Relaxed structures: TaAs2

Films of TaAs2 were cut with (001), (100), (110) or (101) faces. Each has the bulk's composition, and bare surfaces. The in-plane lattice was held at the bulk's, and all atoms relaxed.

TaAs2 (I4/mmm), relaxed in r2SCAN:
{"group": "I4/mmm", "cell": {"a": 3.42, "c": 8.527}, "sites": [["As", "4e", 0, 0, 0.3389], ["Ta", "2a", 0, 0, 0]]}

The (001) surface of TaAs2 (I4/mmm), 8.5 Å film, relaxed in r2SCAN:
6
Lattice="3.4203 0 0 0 3.4203 0 0 0 19.9964" pbc="T T F"
As 0 0 6.486
Ta 1.71 1.71 7.962
As 0 0 9.185
As 1.71 1.71 10.812
Ta 0 0 12.034
As 1.71 1.71 13.511

The (001) surface of TaAs2 (I4/mmm), 8.5 Å film, relaxed in PBEsol:
6
Lattice="3.3933 0 0 0 3.3933 0 0 0 19.9964" pbc="T T F"
As 0 0 6.491
Ta 1.697 1.697 7.968
As 0 0 9.205
As 1.697 1.697 10.792
Ta 0 0 12.028
As 1.697 1.697 13.506

The (100) surface of TaAs2 (I4/mmm), 10.2 Å film, relaxed in r2SCAN:
18
Lattice="8.5286 0 0 0 3.4203 0 0 0 21.4832" pbc="T T F"
As 1.544 1.71 6.45
As 6.984 1.71 6.45
Ta 4.264 1.71 6.816
Ta 0 0 8.121
As 2.834 0 8.104
As 5.694 0 8.104
As 1.354 1.71 9.91
As 7.175 1.71 9.91
Ta 4.264 1.71 10.014
Ta 0 0 11.469
As 2.911 0 11.573
As 5.618 0 11.573
As 1.43 1.71 13.379
Ta 4.264 1.71 13.362
As 7.099 1.71 13.379
Ta 0 0 14.667
As 2.72 0 15.033
As 5.809 0 15.033

The (100) surface of TaAs2 (I4/mmm), 10.2 Å film, relaxed in PBEsol:
18
Lattice="8.4911 0 0 0 3.3933 0 0 0 21.4832" pbc="T T F"
As 1.523 1.697 6.478
As 6.968 1.697 6.478
Ta 4.246 1.697 6.834
Ta 0 0 8.148
As 2.821 0 8.142
As 5.67 0 8.142
As 1.356 1.697 9.909
As 7.135 1.697 9.909
Ta 4.246 1.697 9.998
Ta 0 0 11.485
As 2.89 0 11.574
As 5.601 0 11.574
As 1.425 1.697 13.341
Ta 4.246 1.697 13.335
As 7.066 1.697 13.341
Ta 0 0 14.649
As 2.722 0 15.006
As 5.769 0 15.006

The (110) surface of TaAs2 (I4/mmm), 9.6 Å film, relaxed in r2SCAN:
12
Lattice="4.837 0 0 -2.4185 4.2643 0 0 0 20.1982" pbc="T T F"
As 0 1.347 6.354
As 2.419 2.917 6.354
Ta 2.419 0 6.74
Ta 0 0 8.914
As 2.419 1.387 8.878
As 0 2.877 8.878
Ta 2.419 0 11.284
As 0 1.387 11.321
As 2.419 2.877 11.321
Ta 0 0 13.458
As 2.419 1.347 13.844
As 0 2.917 13.844

The (110) surface of TaAs2 (I4/mmm), 9.6 Å film, relaxed in PBEsol:
12
Lattice="4.7989 0 0 -2.3995 4.2455 0 0 0 20.1982" pbc="T T F"
As 0 1.35 6.385
As 2.399 2.895 6.385
Ta 2.399 0 6.754
Ta 0 0 8.922
As 2.399 1.387 8.888
As 0 2.858 8.888
Ta 2.399 0 11.276
As 0 1.387 11.311
As 2.399 2.858 11.311
Ta 0 0 13.444
As 2.399 1.35 13.813
As 0 2.895 13.813

The (101) surface of TaAs2 (I4/mmm), 9.5 Å film, relaxed in r2SCAN:
9
Lattice="3.4203 0 0 -1.7102 4.5944 0 0 0 21.4321" pbc="T T F"
As 0 4.344 6.368
Ta 0 1.245 7.785
As 1.71 3.226 8.314
As 1.71 0.679 9.711
Ta 0 2.531 10.716
As 1.71 4.382 11.721
As 1.71 1.836 13.119
Ta 0 3.816 13.647
As 0 0.718 15.064

The (101) surface of TaAs2 (I4/mmm), 9.5 Å film, relaxed in PBEsol:
9
Lattice="3.3933 0 0 -1.6967 4.572 0 0 0 21.4321" pbc="T T F"
As 0 4.239 6.434
Ta 0 1.239 7.787
As 1.697 3.207 8.391
As 1.697 0.654 9.709
Ta 0 2.518 10.716
As 1.697 4.383 11.723
As 1.697 1.829 13.041
Ta 0 3.798 13.645
As 0 0.798 14.998
